Relaxed structures: HfSe2

A second layer was laid on a sheet of HfSe2, in different stackings. The atoms and the in-plane lattice relaxed, and the threefold axis kept the layers from sliding.

A sheet of HfSe2, relaxed in PBE+D3(BJ) (GPAW):
3
Lattice="3.733 0 0 -1.8665 3.2329 0 0 0 16.1605" pbc="T T F"
Se 0 2.155 6.495
Hf 0 0 8.08
Se 1.867 1.078 9.665

A sheet of HfSe2, two layers, parallel, Se over Hf, relaxed in PBE+D3(BJ) (GPAW):
6
Lattice="3.7282 0 0 -1.8641 3.2287 0 0 0 22.3405" pbc="T T F"
Se 1.864 1.076 6.446
Hf 0 2.152 8.033
Se 0 0 9.617
Se 0 2.152 12.723
Hf 0 0 14.308
Se 1.864 1.076 15.894

A sheet of HfSe2, two layers, parallel, Se over Se, relaxed in PBE+D3(BJ) (GPAW):
6
Lattice="3.7277 0 0 -1.8638 3.2282 0 0 0 23.0405" pbc="T T F"
Se 1.864 1.076 6.583
Hf 0 2.152 8.171
Se 0 0 9.755
Se 0 0 13.286
Hf 1.864 1.076 14.869
Se 0 2.152 16.457

A sheet of HfSe2, two layers, parallel, Se over a deeper Se, relaxed in PBE+D3(BJ) (GPAW):
6
Lattice="3.7256 0 0 -1.8628 3.2265 0 0 0 22.3405" pbc="T T F"
Se 1.863 1.075 6.53
Hf 0 2.151 8.118
Se 0 0 9.703
Se 1.863 1.075 12.637
Hf 0 2.151 14.222
Se 0 0 15.811

A sheet of HfSe2, two layers, turned 180°, Se over Hf, relaxed in PBE+D3(BJ) (GPAW):
6
Lattice="3.7272 0 0 -1.8636 3.2279 0 0 0 22.3405" pbc="T T F"
Se 1.864 1.076 6.485
Hf 0 2.152 8.072
Se 0 0 9.657
Se 0 2.152 12.684
Hf 1.864 1.076 14.268
Se 0 0 15.856
